Relaxed structures: Ti5Pt5Ge2Si3

The amount of Hf in Ti5Pt5Ge2Si3 was varied, by putting it in place of one Ti atom (site 1 of 3) in cells of 30 and 15 atoms. In each cell the atoms and the lattice relaxed.

Hf substituting for Ti (site 1 of 3) in Ti5Pt5Ge2Si3 (Imm2), 10% Hf, relaxed in HSE06:
30
Lattice="-4.1734 -0.0001 -5.9086 -4.1733 0 5.9085 -2.0866 10.4311 2.9543" pbc="T T T"
Ti -4.17 0.01 -2.953
Ti -4.175 4.157 -2.962
Ge -6.26 2.09 -2.946
Pt -4.173 6.154 -1.476
Pt -4.175 2.082 -1.424
Si -4.159 0.017 0.004
Si -0.015 0.019 0.002
Ti -6.261 2.108 0.013
Ti -2.086 2.097 0.013
Si -8.347 4.179 0.003
Si -4.173 4.153 0.018
Ti -6.257 6.249 -0.014
Ge -4.173 8.338 -0.021
Pt -2.087 0.005 1.439
Pt -6.26 0.064 1.471
Pt -6.261 4.216 1.456
Pt -2.086 4.206 1.456
Pt -6.211 8.347 1.482
Ti -4.172 4.168 2.947
Si -6.243 6.237 2.949
Si -2.104 6.235 2.947
Ti -4.176 0.013 2.957
Ge -6.26 2.12 2.979
Hf -8.347 8.335 2.96
Ti -4.173 8.338 2.956
Pt -4.173 6.212 4.403
Pt -4.172 2.092 4.484
Ti -6.263 6.246 5.896
Ge -4.174 8.337 5.882
Pt -6.309 8.347 7.391

Hf substituting for Ti (site 1 of 3) in Ti5Pt5Ge2Si3 (Imm2), 10% Hf, relaxed in PBEsol:
30
Lattice="-4.1658 0.0001 -5.8986 -4.1655 -0.0001 5.8984 -2.0827 10.4129 2.949" pbc="T T T"
Ti -4.167 4.146 -2.96
Ti -4.164 0.01 -2.948
Ge -6.249 2.087 -2.943
Pt -4.165 6.145 -1.478
Pt -4.167 2.078 -1.42
Si -4.151 0.016 0.005
Si -0.015 0.019 0.003
Ti -6.25 2.105 0.012
Ti -2.082 2.094 0.013
Si -4.166 4.147 0.016
Si -8.331 4.172 0.002
Ti -6.247 6.243 -0.015
Ge -4.165 8.323 -0.019
Pt -2.083 0.004 1.435
Pt -6.248 0.06 1.464
Pt -6.25 4.211 1.45
Pt -2.082 4.203 1.45
Pt -6.203 8.334 1.486
Ti -4.164 4.157 2.94
Si -6.231 6.226 2.944
Si -2.1 6.224 2.942
Ti -4.167 0.013 2.952
Ge -6.248 2.116 2.972
Hf -8.331 8.32 2.958
Ti -4.166 8.323 2.956
Pt -4.166 6.198 4.394
Pt -4.164 2.087 4.479
Ti -6.25 6.239 5.885
Ge -4.166 8.323 5.873
Pt -6.293 8.334 7.385

Hf substituting for Ti (site 1 of 3) in Ti5Pt5Ge2Si3 (Imm2), 10% Hf, relaxed in r2SCAN:
30
Lattice="-4.1849 0.0001 -5.9253 -4.1847 -0.0002 5.9252 -2.0924 10.4615 2.9623" pbc="T T T"
Ti -4.183 0.01 -2.962
Ge -6.277 2.096 -2.956
Ti -4.186 4.167 -2.972
Pt -4.185 6.174 -1.485
Pt -4.186 2.087 -1.425
Si -4.17 0.016 0.005
Si -0.014 0.019 0.003
Ti -6.278 2.114 0.013
Ti -2.091 2.103 0.013
Si -8.37 4.192 0.002
Si -4.185 4.167 0.015
Ti -6.274 6.27 -0.015
Ge -4.184 8.363 -0.018
Pt -2.092 0.004 1.44
Pt -6.277 0.06 1.471
Pt -6.278 4.231 1.457
Pt -2.091 4.222 1.457
Pt -6.231 8.372 1.493
Ti -4.187 0.012 2.965
Ge -6.277 2.125 2.985
Ti -4.184 4.177 2.954
Si -6.26 6.255 2.956
Si -2.11 6.253 2.955
Hf -8.37 8.359 2.97
Ti -4.185 8.362 2.967
Pt -4.185 6.227 4.414
Pt -4.183 2.097 4.5
Ti -6.28 6.267 5.912
Ge -4.185 8.362 5.9
Pt -6.323 8.372 7.418

Hf substituting for Ti (site 1 of 3) in Ti5Pt5Ge2Si3 (Imm2), 20% Hf, relaxed in HSE06:
15
Lattice="-4.189 0 0 0 -0.0003 -5.9332 -2.0945 -10.4672 -2.9671" pbc="T T T"
Pt -4.189 -10.4 -7.426
Pt -4.189 -6.245 -7.432
Ti -2.095 -10.444 -5.936
Ge -4.189 -8.344 -5.902
Ti -2.095 -6.3 -5.937
Si -4.189 -4.23 -5.941
Hf -2.095 -2.103 -5.931
Pt -2.095 -4.295 -4.451
Pt -2.095 -8.37 -4.39
Si -2.095 -10.43 -2.965
Ti -4.189 -8.349 -2.95
Ti -4.189 -4.21 -2.983
Ge -2.095 -2.101 -3.005
Si -2.095 -6.296 -2.943
Pt -4.189 -2.091 -1.528

Hf substituting for Ti (site 1 of 3) in Ti5Pt5Ge2Si3 (Imm2), 20% Hf, relaxed in PBEsol:
15
Lattice="-4.1799 0 0 0 0.0001 -5.9222 -2.09 -10.4471 -2.9609" pbc="T T T"
Pt -4.18 -10.384 -7.415
Pt -4.18 -6.23 -7.422
Ti -2.09 -10.424 -5.923
Ge -4.18 -8.328 -5.893
Ti -2.09 -6.29 -5.93
Si -4.18 -4.221 -5.93
Hf -2.09 -2.1 -5.914
Pt -2.09 -8.355 -4.38
Pt -2.09 -4.285 -4.446
Si -2.09 -10.411 -2.957
Ti -4.18 -4.198 -2.978
Ge -2.09 -2.096 -2.997
Ti -4.18 -8.333 -2.946
Si -2.09 -6.284 -2.939
Pt -4.18 -2.086 -1.513

Hf substituting for Ti (site 1 of 3) in Ti5Pt5Ge2Si3 (Imm2), 20% Hf, relaxed in r2SCAN:
15
Lattice="-4.1993 0 0 0 0.0001 -5.9482 -2.0996 -10.4965 -2.9739" pbc="T T T"
Pt -4.199 -6.259 -7.454
Pt -4.199 -10.433 -7.448
Ti -2.1 -6.319 -5.954
Si -4.199 -4.241 -5.956
Ti -2.1 -10.473 -5.949
Ge -4.199 -8.369 -5.919
Hf -2.1 -2.109 -5.942
Pt -2.1 -4.305 -4.466
Pt -2.1 -8.394 -4.398
Si -2.1 -10.46 -2.971
Ti -4.199 -8.372 -2.958
Si -2.1 -6.312 -2.953
Ti -4.199 -4.219 -2.991
Ge -2.1 -2.106 -3.01
Pt -4.199 -2.096 -1.521
